Relaxed structures: NiCuSe2S2

Shear strain was applied to NiCuSe2S2 between [010] and [100]. The strain is the decrease of the right angle between them, in hundredths of a radian. Indices refer to the conventional cell of the ordered crystal (P2/m). Only the atoms relaxed in the strained cells.

NiCuSe2S2 (P2/m), +2.25% shear strain between [010] and [100], relaxed in PBEsol (VASP):
{"group": "P-1", "cell": {"a": 3.64, "b": 4.795, "c": 5.739, "alpha": 89.49, "beta": 89.99, "gamma": 88.71}, "sites": [["Cu", "1a", 0, 0, 0], ["Ni", "1h", 0.5, 0.5, 0.5], ["S", "2i", 0.4969, 0.6679, 0.1155], ["Se", "2i", 0.0044, 0.2057, 0.3842]]}

NiCuSe2S2 (P2/m), +4.5% shear strain between [010] and [100], relaxed in PBEsol (VASP):
{"group": "P-1", "cell": {"a": 3.64, "b": 4.796, "c": 5.739, "alpha": 89.49, "beta": 89.97, "gamma": 87.42}, "sites": [["Cu", "1a", 0, 0, 0], ["Ni", "1h", 0.5, 0.5, 0.5], ["S", "2i", 0.4937, 0.6679, 0.1157], ["Se", "2i", 0.0088, 0.2055, 0.3844]]}

NiCuSe2S2 (P2/m), +6.75% shear strain between [010] and [100], relaxed in PBEsol (VASP):
{"group": "P-1", "cell": {"a": 3.642, "b": 4.797, "c": 5.739, "alpha": 89.49, "beta": 89.96, "gamma": 86.13}, "sites": [["Cu", "1a", 0, 0, 0], ["Ni", "1h", 0.5, 0.5, 0.5], ["S", "2i", 0.4909, 0.6677, 0.116], ["Se", "2i", 0.0134, 0.2052, 0.3847]]}
